Relaxed structures: CoAuIn4

Biaxial strain was applied to CoAuIn4 in the (10-10) plane. Positive strain is tensile. Indices refer to the conventional cell of the ordered crystal (R-3m). On the cubic axes of the simpler crystal in which Co and Au aren't told apart, (10-10) is of the type {211}. The atoms and the rest of the lattice relaxed, so that the only stress is the imposed one.

CoAuIn4 (R-3m), relaxed in rSCAN (VASP):
{"group": "R-3m", "cell": {"a": 4.483, "c": 22.217}, "sites": [["Au", "3b", 0, 0, 0.5], ["Co", "3a", 0, 0, 0], ["In", "6c", 0, 0, 0.1162], ["In", "6c", 0, 0, 0.3664]]}

CoAuIn4 (R-3m), -2.4% biaxial strain in the (10-10) plane, relaxed in PBE (VASP):
{"group": "C2/m", "cell": {"a": 8.061, "b": 4.426, "c": 7.806, "beta": 110.23}, "sites": [["Au", "2d", 0, 0.5, 0.5], ["Co", "2a", 0, 0, 0], ["In", "4i", 0.1242, 0, 0.3521], ["In", "4i", 0.1341, 0.5, 0.9021]]}

CoAuIn4 (R-3m), -1.2% biaxial strain in the (10-10) plane, relaxed in PBE (VASP):
{"group": "C2/m", "cell": {"a": 7.952, "b": 4.481, "c": 7.877, "beta": 109.73}, "sites": [["Au", "2d", 0, 0.5, 0.5], ["Co", "2a", 0, 0, 0], ["In", "4i", 0.1201, 0, 0.3503], ["In", "4i", 0.1338, 0.5, 0.9012]]}

CoAuIn4 (R-3m), +1.2% biaxial strain in the (10-10) plane, relaxed in PBE (VASP):
{"group": "C2/m", "cell": {"a": 7.767, "b": 4.59, "c": 8.018, "beta": 108.71}, "sites": [["Au", "2d", 0, 0.5, 0.5], ["Co", "2a", 0, 0, 0], ["In", "4i", 0.1123, 0, 0.3466], ["In", "4i", 0.1332, 0.5, 0.8998]]}

CoAuIn4 (R-3m), +2.4% biaxial strain in the (10-10) plane, relaxed in PBE (VASP):
{"group": "C2/m", "cell": {"a": 7.682, "b": 4.644, "c": 8.088, "beta": 108.17}, "sites": [["Au", "2d", 0, 0.5, 0.5], ["Co", "2a", 0, 0, 0], ["In", "4i", 0.1085, 0, 0.3447], ["In", "4i", 0.1328, 0.5, 0.8993]]}

CoAuIn4 (R-3m), +2.4% biaxial strain in the (10-10) plane, relaxed in rSCAN (VASP):
{"group": "C2/m", "cell": {"a": 7.589, "b": 4.591, "c": 7.982, "beta": 108.19}, "sites": [["Au", "2d", 0, 0.5, 0.5], ["Co", "2a", 0, 0, 0], ["In", "4i", 0.108, 0, 0.3449], ["In", "4i", 0.1327, 0.5, 0.8988]]}

CoAuIn4 (R-3m), +2.4% biaxial strain in the (10-10) plane, other dimensions held, relaxed in PBE (VASP):
{"group": "C2/m", "cell": {"a": 7.855, "b": 4.644, "c": 8.119, "beta": 108.82}, "sites": [["Au", "2d", 0, 0.5, 0.5], ["Co", "2a", 0, 0, 0], ["In", "4i", 0.112, 0, 0.3457], ["In", "4i", 0.1338, 0.5, 0.9017]]}
